NbPCl (P-6m2)

NbPCl was built from NbPBr (P-6m2; itself made from NbSe2 by substitution) by replacing Br by Cl.

The geometry is from PBE+D3(BJ) (VASP, 450 eV cutoff) under symmetry constraints.

Computing times, on virtual CPUs of a shared server
Method | k-points | One run
PBE+D3(BJ) (VASP) | 10×10×1 | 3.3 min on 1 CPU
One run is the wall time to compute the 12-atom cell from scratch, at fixed geometry with those k-points, plus any analysis of its bands, orbitals and charges, which differs between methods.

A machine-learned potential finds that this structure, once disturbed, distorts and gains at least 56 meV per atom. The density of states is a broadened average over interpolated bands, and can be 20% or more from the value at the Fermi level itself. The formation energy's elemental references include orthorhombic P.

Property | PBE+D3(BJ)
Formation energy (eV/atom) | −0.594
Volume per atom (Å³) | 18.44
Density of states within 0.4 eV of E_F (states/eV per atom) | 0.65

It has no band gap in PBE+D3(BJ), and the states at the Fermi level are mainly Nb d and P p.

The crystal is hexagonal (P-6m2). Its primitive cell in extended XYZ format, in Å:
12
Lattice="-3.256 0 0 1.628 -2.8198 0 0 0 24.105" pbc="T T T"
P 0 -1.88 19.815
P 0 -1.88 4.29
P -1.628 -0.94 10.384
P -1.628 -0.94 13.721
Cl 0 0 22.404
Cl 0 -1.88 16.548
Cl 0 -1.88 7.557
Cl 0 0 1.701
Nb -1.628 -0.94 0
Nb -1.628 -0.94 5.832
Nb 0 0 12.053
Nb -1.628 -0.94 18.273